Relaxed structures: Mg2Zn3STe4

In Mg2Zn3STe4, every Mg atom was replaced by Be or Ca. Each began in the structure of Mg2Zn3STe4, and the atoms and the lattice relaxed within its symmetry.

Mg2Zn3STe4 (R3m), relaxed in r2SCAN-L (VASP):
{"group": "R3m", "cell": {"a": 4.3, "c": 52.666}, "sites": [["Mg", "3a", 0, 0, 0.0954], ["Mg", "3a", 0, 0, 0.704], ["S", "3a", 0, 0, 0.0492], ["Te", "3a", 0, 0, 0.2505], ["Te", "3a", 0, 0, 0.4494], ["Te", "3a", 0, 0, 0.6512], ["Te", "3a", 0, 0, 0.8499], ["Zn", "3a", 0, 0, 0.3007], ["Zn", "3a", 0, 0, 0.4997], ["Zn", "3a", 0, 0, 0.9002]]}

Mg2Zn3STe4 (R3m), relaxed in PBEsol+D3 (SIESTA):
{"group": "R3m", "cell": {"a": 4.289, "c": 52.394}, "sites": [["Mg", "3a", 0, 0, 0.0953], ["Mg", "3a", 0, 0, 0.704], ["S", "3a", 0, 0, 0.0486], ["Te", "3a", 0, 0, 0.2505], ["Te", "3a", 0, 0, 0.4496], ["Te", "3a", 0, 0, 0.651], ["Te", "3a", 0, 0, 0.8501], ["Zn", "3a", 0, 0, 0.3008], ["Zn", "3a", 0, 0, 0.4999], ["Zn", "3a", 0, 0, 0.9004]]}

Be2Zn3STe4 (R3m), unstable to distortion according to a learned potential, relaxed in PBEsol (our DFT code):
{"group": "R3m", "cell": {"a": 4.079, "c": 49.938}, "sites": [["Be", "3a", 0, 0, 0.2931], ["Be", "3a", 0, 0, 0.9076], ["S", "3a", 0, 0, 0.9492], ["Te", "3a", 0, 0, 0.1524], ["Te", "3a", 0, 0, 0.3413], ["Te", "3a", 0, 0, 0.5582], ["Te", "3a", 0, 0, 0.7467], ["Zn", "3a", 0, 0, 0.1005], ["Zn", "3a", 0, 0, 0.5062], ["Zn", "3a", 0, 0, 0.6949]]}

Ca2Zn3STe4 (R3m), relaxed in PBEsol (our DFT code):
{"group": "R3m", "cell": {"a": 4.375, "c": 55.752}, "sites": [["Ca", "3a", 0, 0, 0.0979], ["Ca", "3a", 0, 0, 0.6992], ["S", "3a", 0, 0, 0.0492], ["Te", "3a", 0, 0, 0.2483], ["Te", "3a", 0, 0, 0.4579], ["Te", "3a", 0, 0, 0.6442], ["Te", "3a", 0, 0, 0.8529], ["Zn", "3a", 0, 0, 0.2953], ["Zn", "3a", 0, 0, 0.505], ["Zn", "3a", 0, 0, 0.9001]]}

Ca2Zn3STe4 (R3m), relaxed in r2SCAN-L (VASP):
{"group": "R3m", "cell": {"a": 4.426, "c": 56.044}, "sites": [["Ca", "3a", 0, 0, 0.0978], ["Ca", "3a", 0, 0, 0.6995], ["S", "3a", 0, 0, 0.0492], ["Te", "3a", 0, 0, 0.2484], ["Te", "3a", 0, 0, 0.4572], ["Te", "3a", 0, 0, 0.6446], ["Te", "3a", 0, 0, 0.8527], ["Zn", "3a", 0, 0, 0.2957], ["Zn", "3a", 0, 0, 0.5046], ["Zn", "3a", 0, 0, 0.9002]]}

Ca2Zn3STe4 (R3m), relaxed in PBEsol+D3 (SIESTA):
{"group": "R3m", "cell": {"a": 4.377, "c": 55.514}, "sites": [["Ca", "3a", 0, 0, 0.0978], ["Ca", "3a", 0, 0, 0.6992], ["S", "3a", 0, 0, 0.049], ["Te", "3a", 0, 0, 0.2484], ["Te", "3a", 0, 0, 0.4572], ["Te", "3a", 0, 0, 0.6448], ["Te", "3a", 0, 0, 0.8528], ["Zn", "3a", 0, 0, 0.2958], ["Zn", "3a", 0, 0, 0.5048], ["Zn", "3a", 0, 0, 0.9003]]}
